Relaxed structures: SnS

Biaxial strain was applied to SnS in the (010) plane. Positive strain is tensile. The atoms and the rest of the lattice relaxed, so that the only stress is the imposed one.

SnS (Pnma), -3.6% biaxial strain in the (010) plane, relaxed in r2SCAN (VASP):
{"group": "Pnma", "cell": {"a": 10.937, "b": 4.041, "c": 4.385}, "sites": [["S", "4c", 0.1482, 0.75, 0.5111], ["Sn", "4c", 0.1165, 0.25, 0.1264]]}

SnS (Pnma), -3.6% biaxial strain in the (010) plane, relaxed in PBEsol (Quantum ESPRESSO) (doubtful: it relaxed to a cell whose proportions differ from the given one's by over 8%):
{"group": "Pnma", "cell": {"a": 10.702, "b": 4.09, "c": 4.07}, "sites": [["S", "4c", 0.1425, 0.75, 0.5174], ["Sn", "4c", 0.1168, 0.25, 0.0922]]}

SnS (Pnma), -3.6% biaxial strain in the (010) plane, other dimensions held, relaxed in r2SCAN (VASP):
{"group": "Pnma", "cell": {"a": 10.937, "b": 3.955, "c": 4.385}, "sites": [["S", "4c", 0.1479, 0.75, 0.5159], ["Sn", "4c", 0.116, 0.25, 0.1262]]}

SnS (Pnma), -3.6% biaxial strain in the (010) plane, other dimensions held, relaxed in PBEsol (Quantum ESPRESSO) (doubtful: it relaxed to a cell whose proportions differ from the given one's by over 8%):
{"group": "Pnma", "cell": {"a": 10.702, "b": 3.984, "c": 4.07}, "sites": [["S", "4c", 0.1427, 0.75, 0.5215], ["Sn", "4c", 0.1164, 0.25, 0.0892]]}
